Computed properties of Sc5Ag4Tl (P4/mmm)

Sc5Ag4Tl was modelled from Sc5Ag4Al (P4/mmm) by replacing Al by Tl.

r2SCAN: meta-GGA DFT (our DFT code), gave the structure
HSE06: hybrid DFT (our DFT code), relaxed for itself
PBEsol: plane-wave DFT (our DFT code), relaxed for itself
PET-OMat-S: machine-learned potential, relaxed for itself

Computing times, on virtual CPUs of a shared AMD EPYC server
Method | k-points | One run
r2SCAN (our DFT code) | 9×9×2 | 55 s on 1 CPU
r2SCAN (VASP) | 9×9×2 | not given
PBEsol (our DFT code) | 9×9×2 | 33 s on 1 CPU
r2SCAN+SOC (our DFT code) | 9×9×2 | 69 s on 2 CPUs
OFR2 (VASP) | 9×9×2 | not given
HSE06 (our DFT code) | 9×9×2 | 40 s on 6 CPUs
PET-OMat-S | n/a | under 1 s on 1 CPU
One run is the wall time to compute the 10-atom cell from scratch, at fixed geometry with those k-points, plus any analysis of its bands, orbitals and charges, which differs between methods.

r2SCAN: This metal's shear constants change too much with the k-mesh or smearing to give. HSE06 tends to make a metal's bands too wide and its moments too large, so a GGA is often nearer to measurement. The density of states is a broadened average over interpolated bands, and can be 20% or more from the value at the Fermi level itself. A review of the runs doubts the density of states, as the average over energy may be far from the value at the Fermi level itself, and can even change the other way.

The crystal is tetragonal (P4/mmm). Its primitive cell in POSCAR format:
Sc5Ag4Tl
1.0
0 0 3.4432
-3.4432 0 0
0 -17.3286 0
Tl Sc Ag
1 5 4
Direct
0.5 0.5 0.5
0 0 0
0 0 0.1951
0 0 0.8049
0 0 0.3888
0 0 0.6112
0.5 0.5 0.0968
0.5 0.5 0.9032
0.5 0.5 0.2918
0.5 0.5 0.7082

Method | Formation energy (eV/atom) | Volume per atom (Å³) | Bulk modulus (GPa) | Density of states at E_F (states/eV per atom)
r2SCAN | −0.305 | 20.54 | 85 | 0.75
HSE06 | −0.311 | 20.80 | 82 | 0.55
PBEsol | −0.320 | 19.96 | 88 | 0.90
PET-OMat-S | −0.285 | 20.96 | 74 | n/a

It has no band gap in r2SCAN, and the states at the Fermi level are mainly Sc d. It has none in HSE06 either.

At 0 K, PBEsol finds no imaginary vibration at the zone centre.